Relaxed structures: Ti2N

The amount of V in Ti2N was varied, by putting it in place of one Ti atom in cells of 30, 12 and 6 atoms. In each cell the atoms and the lattice relaxed.

Ti2N (I41/amd), relaxed in AM05 (VASP):
{"group": "I4_1/amd", "origin": 2, "cell": {"a": 4.106, "c": 8.768}, "sites": [["N", "4b", 0, 0.25, 0.375], ["Ti", "8e", 0, 0.25, 0.1436]]}

Ti2N (I41/amd), relaxed in r2SCAN+D3(BJ)-ATM (our DFT code):
{"group": "I4_1/amd", "origin": 2, "cell": {"a": 4.117, "c": 8.818}, "sites": [["N", "4b", 0, 0.25, 0.375], ["Ti", "8e", 0, 0.25, 0.1434]]}

Ti2N (I41/amd), relaxed in HSEsol (our DFT code):
{"group": "I4_1/amd", "origin": 2, "cell": {"a": 4.078, "c": 8.752}, "sites": [["N", "4b", 0, 0.25, 0.375], ["Ti", "8e", 0, 0.25, 0.1446]]}

V substituting for Ti in Ti2N (I41/amd), 5% V, relaxed in r2SCAN (our DFT code):
30
Lattice="2.0694 6.1553 -4.4072 6.2082 -2.0517 -4.4072 -2.0694 -6.1553 -4.4072" pbc="T T T"
N 4.138 -2.06 -11.008
Ti 4.147 -6.191 -8.983
Ti 4.124 -2.038 -8.96
N 2.054 -2.049 -8.821
N 6.207 2.046 -8.815
Ti 2.069 -4.103 -8.662
Ti 2.062 0.003 -8.643
Ti 6.214 -0.009 -8.644
Ti 2.127 -6.155 -6.773
Ti 2.011 -2.052 -6.773
Ti 6.2 2.036 -6.765
Ti 2.078 2.068 -6.765
N 2.069 -4.103 -6.615
N 2.07 0.008 -6.601
N 6.208 -0.032 -6.611
Ti -0.004 -4.168 -6.455
Ti 4.143 -4.039 -6.455
Ti 4.141 -0.059 -6.456
Ti 4.136 4.163 -6.456
Ti 0 0 -6.433
Ti 2.069 -4.103 -4.57
Ti 2.084 -0.014 -4.553
Ti 2.061 4.14 -4.576
N 0.001 -4.098 -4.408
N 0 0 -4.4
N 4.154 -0.002 -4.414
Ti 4.146 -2.055 -4.236
Ti -0.006 -2.042 -4.236
V 0 0 -2.42
N 0 -2.02 -2.204

V substituting for Ti in Ti2N (I41/amd), 5% V, relaxed in PBEsol (our DFT code):
30
Lattice="2.0575 6.1231 -4.3675 6.1723 -2.0409 -4.3675 -2.0575 -6.1231 -4.3675" pbc="T T T"
N 4.114 -2.05 -10.91
Ti 4.122 -6.158 -8.9
Ti 4.102 -2.028 -8.88
N 2.045 -2.038 -8.74
N 6.171 2.036 -8.735
Ti 2.057 -4.082 -8.586
Ti 2.049 0.004 -8.569
Ti 6.18 -0.008 -8.569
Ti 2.109 -6.124 -6.71
Ti 2.006 -2.04 -6.71
Ti 6.167 2.023 -6.703
Ti 2.063 2.059 -6.703
N 2.057 -4.082 -6.555
N 6.172 -0.036 -6.551
N 2.058 0.009 -6.542
Ti -0.003 -4.138 -6.398
Ti 4.118 -4.026 -6.398
Ti 4.117 -0.052 -6.398
Ti 0 0 -6.378
Ti 4.113 4.134 -6.398
Ti 2.057 -4.082 -4.526
Ti 2.07 -0.013 -4.512
Ti 2.051 4.117 -4.532
N 0.001 -4.077 -4.368
N 0 0 -4.36
N 4.128 -0.003 -4.373
Ti -0.007 -2.033 -4.201
Ti 4.123 -2.044 -4.201
V 0 0 -2.398
N 0 -2.005 -2.184

V substituting for Ti in Ti2N (I41/amd), 5% V, relaxed in r2SCAN+D3(BJ)-ATM (our DFT code):
30
Lattice="2.0633 6.1395 -4.3892 6.1908 -2.0468 -4.3892 -2.0633 -6.1395 -4.3892" pbc="T T T"
N 4.127 -2.055 -10.963
Ti 4.135 -6.176 -8.943
Ti 4.113 -2.032 -8.92
N 2.049 -2.045 -8.785
N 6.19 2.041 -8.779
Ti 2.064 -4.093 -8.631
Ti 2.055 0.003 -8.613
Ti 6.198 -0.009 -8.613
Ti 2.123 -6.14 -6.741
Ti 2.004 -2.047 -6.741
Ti 6.183 2.03 -6.734
Ti 2.071 2.063 -6.734
N 2.064 -4.093 -6.588
N 2.064 0.008 -6.574
N 6.191 -0.032 -6.584
Ti -0.004 -4.158 -6.433
Ti 4.131 -4.028 -6.433
Ti 4.129 -0.059 -6.434
Ti 0 0 -6.411
Ti 4.125 4.151 -6.434
Ti 2.055 4.129 -4.553
Ti 2.064 -4.093 -4.547
Ti 2.078 -0.015 -4.531
N 0.001 -4.088 -4.39
N 0 0 -4.382
N 4.142 -0.002 -4.396
Ti -0.007 -2.038 -4.223
Ti 4.136 -2.05 -4.223
V 0 0 -2.405
N 0 -2.015 -2.195

V substituting for Ti in Ti2N (I41/amd), 5% V, relaxed in HSE06 (our DFT code):
30
Lattice="2.0535 6.1172 -4.3891 6.1697 -2.0422 -4.3891 -2.0535 -6.1172 -4.3891" pbc="T T T"
N 4.114 -2.05 -10.963
Ti 4.125 -6.16 -8.955
Ti 4.094 -2.025 -8.93
N 2.039 -2.04 -8.785
N 6.166 2.027 -8.78
Ti 2.058 -4.08 -8.619
Ti 2.048 0.002 -8.6
Ti 6.172 -0.016 -8.598
Ti 2.125 -6.12 -6.752
Ti 1.991 -2.039 -6.752
Ti 6.161 2.022 -6.746
Ti 2.063 2.053 -6.746
N 2.058 -4.08 -6.589
N 2.056 0.008 -6.573
N 6.168 -0.03 -6.583
Ti -0.004 -4.152 -6.422
Ti 4.121 -4.008 -6.422
Ti 4.115 -0.064 -6.421
Ti 0 0 -6.397
Ti 4.108 4.138 -6.421
Ti 2.058 -4.08 -4.562
Ti 2.044 4.117 -4.566
Ti 2.075 -0.017 -4.541
N 0.004 -4.069 -4.39
N 0 0 -4.382
N 4.131 -0.002 -4.396
Ti -0.002 -2.026 -4.209
Ti 4.122 -2.044 -4.211
V 0 0 -2.422
N 0.002 -2.012 -2.194

V substituting for Ti in Ti2N (I41/amd), 5% V, relaxed in HSEsol (our DFT code):
30
Lattice="2.0405 6.0789 -4.3568 6.1297 -2.029 -4.3568 -2.0405 -6.0789 -4.3568" pbc="T T T"
N 4.087 -2.038 -10.882
Ti 4.098 -6.121 -8.887
Ti 4.069 -2.012 -8.863
N 2.026 -2.027 -8.72
N 6.126 2.015 -8.715
Ti 2.045 -4.054 -8.557
Ti 2.034 0.002 -8.539
Ti 6.133 -0.015 -8.538
Ti 2.11 -6.082 -6.7
Ti 1.979 -2.026 -6.7
Ti 2.049 2.042 -6.694
Ti 6.122 2.008 -6.694
N 2.045 -4.054 -6.541
N 2.043 0.009 -6.525
N 6.128 -0.032 -6.535
Ti -0.004 -4.123 -6.376
Ti 4.093 -3.985 -6.376
Ti 4.088 -0.061 -6.375
Ti 0 0 -6.352
Ti 4.082 4.111 -6.375
Ti 2.045 -4.054 -4.526
Ti 2.061 -0.017 -4.506
Ti 2.032 4.092 -4.53
N 0.003 -4.044 -4.358
N 4.103 -0.002 -4.363
N 0 0 -4.35
Ti -0.003 -2.014 -4.181
Ti 4.096 -2.031 -4.182
V 0 0 -2.403
N 0.002 -1.997 -2.178

V substituting for Ti in Ti2N (I41/amd), 12.5% V, relaxed in r2SCAN (our DFT code):
12
Lattice="-2.081 2.0261 4.3792 2.081 -2.0261 4.3792 4.1696 4.0601 0" pbc="T T T"
N 2.085 2.03 0.005
Ti 2.085 2.03 2.056
Ti 0 0 2.329
Ti 2.089 -0.087 4.232
Ti 2.08 4.147 4.232
N 0 0 4.367
Ti 0.066 2.017 4.549
Ti 4.104 2.043 4.549
V 0 0 6.347
N 0.009 1.994 6.578
N 4.16 2.066 6.578
Ti 2.085 2.03 6.73

V substituting for Ti in Ti2N (I41/amd), 12.5% V, relaxed in PBEsol (our DFT code):
12
Lattice="-2.0672 2.0191 4.3404 2.0672 -2.0191 4.3404 4.1375 4.0413 0" pbc="T T T"
N 2.069 2.021 0.004
Ti 2.069 2.021 2.036
Ti 0 0 2.313
Ti 2.074 -0.067 4.197
Ti 2.063 4.109 4.197
N 0 0 4.334
Ti 0.045 2.011 4.503
Ti 4.093 2.03 4.503
V 0 0 6.297
N 0.005 1.987 6.519
N 4.132 2.055 6.519
Ti 2.069 2.021 6.664

V substituting for Ti in Ti2N (I41/amd), 12.5% V, relaxed in r2SCAN+D3(BJ)-ATM (our DFT code):
12
Lattice="-2.0743 2.021 4.3624 2.0743 -2.021 4.3624 4.1574 4.0511 0" pbc="T T T"
N 2.079 2.026 0.005
Ti 2.079 2.026 2.051
Ti 0 0 2.317
Ti 2.083 -0.087 4.219
Ti 2.075 4.139 4.219
N 0 0 4.351
Ti 0.066 2.013 4.527
Ti 4.091 2.039 4.527
V 0 0 6.328
N 0.01 1.99 6.552
N 4.148 2.061 6.552
Ti 2.079 2.026 6.701

V substituting for Ti in Ti2N (I41/amd), 12.5% V, relaxed in HSE06 (our DFT code):
12
Lattice="-2.0724 2.0049 4.3601 2.0724 -2.0049 4.3601 4.1648 4.0304 0" pbc="T T T"
N 2.082 2.015 0.01
Ti 2.082 2.015 2.047
Ti 0 0 2.32
Ti 2.086 -0.103 4.205
Ti 2.079 4.133 4.205
N 0 0 4.345
Ti 0.086 1.995 4.54
Ti 4.079 2.035 4.54
V 0 0 6.298
N 0.015 1.973 6.55
N 4.15 2.058 6.55
Ti 2.082 2.015 6.712

V substituting for Ti in Ti2N (I41/amd), 12.5% V, relaxed in HSEsol (our DFT code):
12
Lattice="-2.0584 1.9941 4.328 2.0584 -1.9941 4.328 4.134 4.0056 0" pbc="T T T"
N 2.067 2.003 0.009
Ti 2.067 2.003 2.033
Ti 0 0 2.303
Ti 2.071 -0.097 4.176
Ti 2.063 4.102 4.176
N 0 0 4.314
Ti 0.079 1.985 4.503
Ti 4.055 2.021 4.503
V 0 0 6.255
N 0.013 1.962 6.502
N 4.121 2.044 6.502
Ti 2.067 2.003 6.659

V substituting for Ti in Ti2N (I41/amd), 25% V, relaxed in r2SCAN (our DFT code):
6
Lattice="-4.208 0 0 0 3.9931 0 2.104 -1.9966 -4.3219" pbc="T T T"
Ti 0 1.997 -4.154
V 0 0 -2.356
N 0 1.997 -2.139
Ti -2.104 1.997 -2.033
Ti 0 1.997 -0.115
N -2.104 1.997 -0.008

V substituting for Ti in Ti2N (I41/amd), 25% V, relaxed in PBEsol (our DFT code):
6
Lattice="-4.1691 0 0 0 3.981 0 2.0845 -1.9905 -4.2891" pbc="T T T"
Ti 0 1.99 -4.13
V 0 0 -2.334
N 0 1.99 -2.125
Ti -2.085 1.99 -2.015
Ti 0 1.99 -0.116
N -2.085 1.99 -0.003

V substituting for Ti in Ti2N (I41/amd), 25% V, relaxed in AM05 (VASP):
6
Lattice="-4.1698 0 0 0 3.9802 0 2.0849 -1.9901 -4.2836" pbc="T T T"
Ti 0 1.99 -4.126
V 0 0 -2.33
N 0 1.99 -2.122
Ti -2.085 1.99 -2.014
Ti 0 1.99 -0.113
N -2.085 1.99 -0.004

V substituting for Ti in Ti2N (I41/amd), 25% V, relaxed in r2SCAN+D3(BJ)-ATM (our DFT code):
6
Lattice="-4.1968 0 0 0 3.9841 0 2.0984 -1.9921 -4.303" pbc="T T T"
Ti 0 1.992 -4.141
V 0 0 -2.342
N 0 1.992 -2.129
Ti -2.098 1.992 -2.028
Ti 0 1.992 -0.109
N -2.098 1.992 -0.009

V substituting for Ti in Ti2N (I41/amd), 25% V, relaxed in HSE06 (our DFT code):
6
Lattice="-4.1896 0 0 0 3.9631 0 2.0948 -1.9816 -4.3025" pbc="T T T"
Ti 0 1.982 -4.124
V 0 0 -2.36
N 0 1.982 -2.128
Ti -2.095 1.982 -2.016
Ti 0 1.982 -0.123
N -2.095 1.982 -0.006

V substituting for Ti in Ti2N (I41/amd), 25% V, relaxed in HSEsol (our DFT code):
6
Lattice="-4.1597 0 0 0 3.94 0 2.0799 -1.97 -4.2698" pbc="T T T"
Ti 0 1.97 -4.097
V 0 0 -2.339
N 0 1.97 -2.112
Ti -2.08 1.97 -2.003
Ti 0 1.97 -0.12
N -2.08 1.97 -0.005
